Relaxed structures: Sc3In2AlN6

In Sc3In2AlN6, every In atom was replaced by Ga or Y. Each began in the structure of Sc3In2AlN6, and the atoms and the lattice relaxed within its symmetry.

Sc3Ga2AlN6 (Cm), relaxed in PBEsol (VASP):
{"group": "Cm", "cell": {"a": 10.12, "b": 3.059, "c": 8.788, "beta": 115.87}, "sites": [["Al", "2a", 0.4992, 0.5, 0.499], ["Ga", "2a", 0.0015, 0, 0.0028], ["Ga", "2a", 0.1607, 0.5, 0.8252], ["N", "2a", 0.0083, 0, 0.746], ["N", "2a", 0.1566, 0.5, 0.0744], ["N", "2a", 0.1582, 0.5, 0.5824], ["N", "2a", 0.3376, 0, 0.9184], ["N", "2a", 0.3426, 0, 0.4225], ["N", "2a", 0.4992, 0.5, 0.2576], ["Sc", "2a", 0.1684, 0.5, 0.3378], ["Sc", "2a", 0.331, 0, 0.161], ["Sc", "2a", 0.3367, 0, 0.673]]}

Sc3Ga2AlN6 (Cm), held on the lattice of Sc3In2AlN6, relaxed in PBEsol (VASP):
{"group": "Cm", "cell": {"a": 10.429, "b": 3.174, "c": 9.015, "beta": 115.26}, "sites": [["Al", "2a", 0.0049, 0, 0.5025], ["Ga", "2a", 0.3527, 0, 0.1812], ["Ga", "2a", 0.4992, 0.5, 0.9873], ["N", "2a", 0.1489, 0.5, 0.0747], ["N", "2a", 0.1593, 0.5, 0.5801], ["N", "2a", 0.3374, 0, 0.4154], ["N", "2a", 0.3406, 0, 0.9299], ["N", "2a", 0.4928, 0.5, 0.267], ["N", "2a", 0.4988, 0.5, 0.7405], ["Sc", "2a", 0.1661, 0.5, 0.3235], ["Sc", "2a", 0.1686, 0.5, 0.8404], ["Sc", "2a", 0.3307, 0, 0.6576]]}
